Relaxed structures: Sn2Ge3SeTe4

In Sn2Ge3SeTe4, every Sn atom was replaced by Pt or Pb. Each began in the structure of Sn2Ge3SeTe4, and the atoms and the lattice relaxed within its symmetry.

Sn2Ge3SeTe4 (Imm2), relaxed in SOGGA (VASP):
{"group": "Imm2", "cell": {"a": 4.203, "b": 5.957, "c": 21.167}, "sites": [["Ge", "2a", 0, 0, 0.6123], ["Ge", "2a", 0, 0, 0.7966], ["Ge", "2a", 0, 0, 0.9993], ["Se", "2b", 0, 0.5, 0.1969], ["Sn", "2a", 0, 0, 0.1989], ["Sn", "2a", 0, 0, 0.408], ["Te", "2b", 0, 0.5, 0.0104], ["Te", "2b", 0, 0.5, 0.3896], ["Te", "2b", 0, 0.5, 0.5889], ["Te", "2b", 0, 0.5, 0.7989]]}

Sn2Ge3SeTe4 (Imm2), relaxed in r2SCAN+rVV10 (our DFT code):
{"group": "Imm2", "cell": {"a": 4.213, "b": 6.054, "c": 22.212}, "sites": [["Ge", "2a", 0, 0, 0.5952], ["Ge", "2a", 0, 0, 0.7857], ["Ge", "2a", 0, 0, 0.9934], ["Se", "2b", 0, 0.5, 0.212], ["Sn", "2a", 0, 0, 0.1937], ["Sn", "2a", 0, 0, 0.3971], ["Te", "2b", 0, 0.5, 0.0121], ["Te", "2b", 0, 0.5, 0.4078], ["Te", "2b", 0, 0.5, 0.5992], ["Te", "2b", 0, 0.5, 0.8037]]}

Sn2Ge3SeTe4 (Imm2), relaxed in HSE06 (our DFT code):
{"group": "Imm2", "cell": {"a": 4.214, "b": 6.081, "c": 22.502}, "sites": [["Ge", "2a", 0, 0, 0.5942], ["Ge", "2a", 0, 0, 0.7852], ["Ge", "2a", 0, 0, 0.9932], ["Se", "2b", 0, 0.5, 0.2128], ["Sn", "2a", 0, 0, 0.1931], ["Sn", "2a", 0, 0, 0.396], ["Te", "2b", 0, 0.5, 0.0123], ["Te", "2b", 0, 0.5, 0.4093], ["Te", "2b", 0, 0.5, 0.5998], ["Te", "2b", 0, 0.5, 0.8041]]}

Sn2Ge3SeTe4 (Imm2), relaxed in HISS (our DFT code):
{"group": "Imm2", "cell": {"a": 4.184, "b": 6.081, "c": 22.773}, "sites": [["Ge", "2a", 0, 0, 0.5925], ["Ge", "2a", 0, 0, 0.7844], ["Ge", "2a", 0, 0, 0.9927], ["Se", "2b", 0, 0.5, 0.2136], ["Sn", "2a", 0, 0, 0.1925], ["Sn", "2a", 0, 0, 0.3945], ["Te", "2b", 0, 0.5, 0.0124], ["Te", "2b", 0, 0.5, 0.411], ["Te", "2b", 0, 0.5, 0.6017], ["Te", "2b", 0, 0.5, 0.8048]]}

Sn2Ge3SeTe4 (Imm2), relaxed in LDA (CP2K):
{"group": "Imm2", "cell": {"a": 4.192, "b": 5.98, "c": 21.54}, "sites": [["Ge", "2a", 0, 0, 0.5999], ["Ge", "2a", 0, 0, 0.7863], ["Ge", "2a", 0, 0, 0.9934], ["Se", "2b", 0, 0.5, 0.2091], ["Sn", "2a", 0, 0, 0.1942], ["Sn", "2a", 0, 0, 0.3992], ["Te", "2b", 0, 0.5, 0.013], ["Te", "2b", 0, 0.5, 0.4041], ["Te", "2b", 0, 0.5, 0.5976], ["Te", "2b", 0, 0.5, 0.8033]]}

Pt2Ge3SeTe4 (Imm2), unstable to distortion according to a learned potential, relaxed in PBEsol (our DFT code):
{"group": "Imm2", "cell": {"a": 4.01, "b": 5.633, "c": 19.733}, "sites": [["Ge", "2a", 0, 0, 0.0034], ["Ge", "2a", 0, 0, 0.5994], ["Ge", "2a", 0, 0, 0.7924], ["Pt", "2a", 0, 0, 0.204], ["Pt", "2a", 0, 0, 0.3972], ["Se", "2b", 0, 0.5, 0.2005], ["Te", "2b", 0, 0.5, 0.3989], ["Te", "2b", 0, 0.5, 0.6126], ["Te", "2b", 0, 0.5, 0.7993], ["Te", "2b", 0, 0.5, 0.9924]]}

Pt2Ge3SeTe4 (Imm2), unstable to distortion according to a learned potential, relaxed in HSE06 (our DFT code):
{"group": "Imm2", "cell": {"a": 4.004, "b": 5.636, "c": 20.307}, "sites": [["Ge", "2a", 0, 0, 0.5939], ["Ge", "2a", 0, 0, 0.7886], ["Ge", "2a", 0, 0, 0.9974], ["Pt", "2a", 0, 0, 0.2051], ["Pt", "2a", 0, 0, 0.396], ["Se", "2b", 0, 0.5, 0.2061], ["Te", "2b", 0, 0.5, 0.4023], ["Te", "2b", 0, 0.5, 0.617], ["Te", "2b", 0, 0.5, 0.7975], ["Te", "2b", 0, 0.5, 0.996]]}

Pb2Ge3SeTe4 (Imm2), relaxed in PBEsol (our DFT code):
{"group": "Imm2", "cell": {"a": 4.261, "b": 6.075, "c": 21.827}, "sites": [["Ge", "2a", 0, 0, 0.6022], ["Ge", "2a", 0, 0, 0.7886], ["Ge", "2a", 0, 0, 0.9932], ["Pb", "2a", 0, 0, 0.1932], ["Pb", "2a", 0, 0, 0.4019], ["Se", "2b", 0, 0.5, 0.211], ["Te", "2b", 0, 0.5, 0.0165], ["Te", "2b", 0, 0.5, 0.4017], ["Te", "2b", 0, 0.5, 0.5904], ["Te", "2b", 0, 0.5, 0.8013]]}

Pb2Ge3SeTe4 (Imm2), relaxed in SOGGA (VASP) (doubtful: it relaxed to a cell whose proportions differ from the given one's by over 8%):
{"group": "Imm2", "cell": {"a": 4.241, "b": 6.02, "c": 21.503}, "sites": [["Ge", "2a", 0, 0, 0.6133], ["Ge", "2a", 0, 0, 0.7957], ["Ge", "2a", 0, 0, 0.9982], ["Pb", "2a", 0, 0, 0.1981], ["Pb", "2a", 0, 0, 0.411], ["Se", "2b", 0, 0.5, 0.197], ["Te", "2b", 0, 0.5, 0.0154], ["Te", "2b", 0, 0.5, 0.3863], ["Te", "2b", 0, 0.5, 0.5851], ["Te", "2b", 0, 0.5, 0.7998]]}

Pb2Ge3SeTe4 (Imm2), relaxed in r2SCAN+rVV10 (our DFT code):
{"group": "Imm2", "cell": {"a": 4.245, "b": 6.114, "c": 22.774}, "sites": [["Ge", "2a", 0, 0, 0.5943], ["Ge", "2a", 0, 0, 0.786], ["Ge", "2a", 0, 0, 0.9946], ["Pb", "2a", 0, 0, 0.192], ["Pb", "2a", 0, 0, 0.3965], ["Se", "2b", 0, 0.5, 0.2151], ["Te", "2b", 0, 0.5, 0.014], ["Te", "2b", 0, 0.5, 0.4112], ["Te", "2b", 0, 0.5, 0.595], ["Te", "2b", 0, 0.5, 0.8014]]}

Pb2Ge3SeTe4 (Imm2), relaxed in HSE06 (our DFT code):
{"group": "Imm2", "cell": {"a": 4.244, "b": 6.132, "c": 23.197}, "sites": [["Ge", "2a", 0, 0, 0.592], ["Ge", "2a", 0, 0, 0.7855], ["Ge", "2a", 0, 0, 0.9954], ["Pb", "2a", 0, 0, 0.1913], ["Pb", "2a", 0, 0, 0.3944], ["Se", "2b", 0, 0.5, 0.2162], ["Te", "2b", 0, 0.5, 0.0134], ["Te", "2b", 0, 0.5, 0.4143], ["Te", "2b", 0, 0.5, 0.5961], ["Te", "2b", 0, 0.5, 0.8013]]}

Pb2Ge3SeTe4 (Imm2), relaxed in HISS (our DFT code):
{"group": "Imm2", "cell": {"a": 4.216, "b": 6.126, "c": 23.358}, "sites": [["Ge", "2a", 0, 0, 0.5911], ["Ge", "2a", 0, 0, 0.7848], ["Ge", "2a", 0, 0, 0.9949], ["Pb", "2a", 0, 0, 0.191], ["Pb", "2a", 0, 0, 0.3934], ["Se", "2b", 0, 0.5, 0.2165], ["Te", "2b", 0, 0.5, 0.0135], ["Te", "2b", 0, 0.5, 0.4154], ["Te", "2b", 0, 0.5, 0.5975], ["Te", "2b", 0, 0.5, 0.8018]]}

Pb2Ge3SeTe4 (Imm2), relaxed in LDA (CP2K):
{"group": "Imm2", "cell": {"a": 4.218, "b": 6.026, "c": 21.78}, "sites": [["Ge", "2a", 0, 0, 0.6005], ["Ge", "2a", 0, 0, 0.7867], ["Ge", "2a", 0, 0, 0.9932], ["Pb", "2a", 0, 0, 0.193], ["Pb", "2a", 0, 0, 0.3997], ["Se", "2b", 0, 0.5, 0.2108], ["Te", "2b", 0, 0.5, 0.0153], ["Te", "2b", 0, 0.5, 0.4045], ["Te", "2b", 0, 0.5, 0.5941], ["Te", "2b", 0, 0.5, 0.8022]]}
